Relaxed structures: HfWCo2Si2

Films of HfWCo2Si2 with (010) faces were cut to different thicknesses. Each has the bulk's composition, and bare surfaces. Indices refer to the conventional cell of the ordered crystal (Pmc21). The in-plane lattice was held at the bulk's, and all atoms relaxed.

The (010) surface of HfWCo2Si2 (Pmc21), 7.1 Å film, relaxed in PBE (Quantum ESPRESSO):
12
Lattice="6.204 0 0 0 3.6848 0 0 0 19.0417" pbc="T T F"
Hf 0.222 0 6.604
Si 4.38 1.842 6.823
Co 2.137 1.842 7.432
Co 4.025 0 8.184
Si 1.779 0 8.735
W 6.069 1.842 8.938
W 2.967 1.842 10.104
Si 4.881 0 10.307
Co 0.923 0 10.857
Co 5.239 1.842 11.61
Si 1.278 1.842 12.218
Hf 3.324 0 12.438

The (010) surface of HfWCo2Si2 (Pmc21), 14.1 Å film, relaxed in PBE (Quantum ESPRESSO):
24
Lattice="6.204 0 0 0 3.6848 0 0 0 26.0931" pbc="T T F"
Hf 0.195 0 6.586
Si 4.387 1.842 6.856
Co 2.114 1.842 7.405
Co 4.028 0 8.189
Si 1.771 0 8.697
W 6.047 1.842 9.009
W 3.015 1.842 10.02
Si 4.824 0 10.364
Co 0.877 0 10.811
Co 5.319 1.842 11.714
Si 1.398 1.842 12.019
Hf 3.249 0 12.532
Hf 0.147 0 13.562
Si 4.5 1.842 14.074
Co 2.217 1.842 14.379
Co 3.979 0 15.283
Si 1.722 0 15.729
W 6.117 1.842 16.073
W 2.945 1.842 17.084
Si 4.873 0 17.397
Co 0.926 0 17.904
Co 5.216 1.842 18.688
Si 1.285 1.842 19.237
Hf 3.297 0 19.507

The (010) surface of HfWCo2Si2 (Pmc21), 21.2 Å film, relaxed in PBE (Quantum ESPRESSO):
36
Lattice="6.204 0 0 0 3.6848 0 0 0 33.1444" pbc="T T F"
Hf 0.193 0 6.583
Si 4.386 1.842 6.854
Co 2.111 1.842 7.401
Co 4.026 0 8.187
Si 1.769 0 8.694
W 6.045 1.842 9.008
W 3.013 1.842 10.017
Si 4.821 0 10.362
Co 0.874 0 10.807
Co 5.317 1.842 11.713
Si 1.397 1.842 12.018
Hf 3.247 0 12.53
Hf 0.142 0 13.551
Si 4.502 1.842 14.074
Co 2.212 1.842 14.375
Co 3.979 0 15.272
Si 1.717 0 15.707
W 6.087 1.842 16.108
W 2.985 1.842 17.036
Si 4.819 0 17.438
Co 0.877 0 17.873
Co 5.314 1.842 18.77
Si 1.4 1.842 19.07
Hf 3.244 0 19.593
Hf 0.145 0 20.614
Si 4.499 1.842 21.127
Co 2.215 1.842 21.431
Co 3.976 0 22.337
Si 1.719 0 22.782
W 6.115 1.842 23.127
W 2.943 1.842 24.137
Si 4.871 0 24.45
Co 0.924 0 24.957
Co 5.213 1.842 25.743
Si 1.284 1.842 26.29
Hf 3.295 0 26.561
